Relaxed structures: VSiC2

Films of VSiC2 with (11-20) faces were cut to different thicknesses. Each has the bulk's composition, and bare surfaces. Indices refer to the conventional cell of the ordered crystal (P3m1). The in-plane lattice was held at the bulk's, and all atoms relaxed.

The (11-20) surface of VSiC2 (P3m1), 4.7 Å film, relaxed in PBEsol (GPAW):
24
Lattice="10.3533 0 0 0 5.3883 0 0 0 16.1075" pbc="T T F"
C 5.134 0.85 6.387
C 10.341 0.96 6.463
C 2.509 2.768 6.459
V 5.897 4.549 6.59
C 7.732 4.569 6.571
Si 8.572 0.767 6.737
V 3.281 1.047 6.721
Si 0.729 2.578 6.723
Si 0.562 0.054 8.054
V 5.657 1.632 8.054
C 7.753 1.825 8.054
V 3.282 3.496 8.054
C 5.23 3.525 8.054
Si 8.358 3.595 8.054
C 10.276 3.658 8.054
C 2.434 5.309 8.054
Si 8.572 0.767 9.37
V 3.281 1.047 9.386
Si 0.729 2.578 9.385
V 5.897 4.549 9.518
C 7.732 4.569 9.536
C 10.341 0.96 9.644
C 2.509 2.768 9.648
C 5.134 0.85 9.72
